Relaxed structures: Cd2HgS2Se

Films of Cd2HgS2Se with (11-20) faces were cut to different thicknesses. Each has the bulk's composition, and bare surfaces. Indices refer to the conventional cell of the ordered crystal (P3m1). The in-plane lattice was held at the bulk's, and all atoms relaxed.

The (11-20) surface of Cd2HgS2Se (P3m1), 8.6 Å film, relaxed in PBE (VASP):
24
Lattice="10.4647 0 0 0 7.405 0 0 0 19.4131" pbc="T T F"
Se 0.881 1.256 6.16
S 7.881 3.857 6.318
S 4.416 6.211 6.442
Cd 3.327 0.985 7.049
Cd 10.283 3.493 6.984
Hg 6.815 6.001 7.148
Hg 7.022 2.423 8.178
Cd 10.443 0.126 8.383
Cd 3.638 4.974 8.512
S 4.454 2.524 8.701
S 7.909 0.125 8.812
Se 0.951 5.049 8.756
S 7.909 3.827 10.602
Se 0.951 1.347 10.658
S 4.454 6.226 10.712
Cd 3.638 1.272 10.901
Cd 10.443 3.829 11.03
Hg 7.022 6.126 11.235
Hg 6.815 2.299 12.266
Cd 3.327 4.688 12.364
Cd 10.283 7.196 12.429
S 4.416 2.508 12.971
S 7.881 0.154 13.095
Se 0.881 4.958 13.253
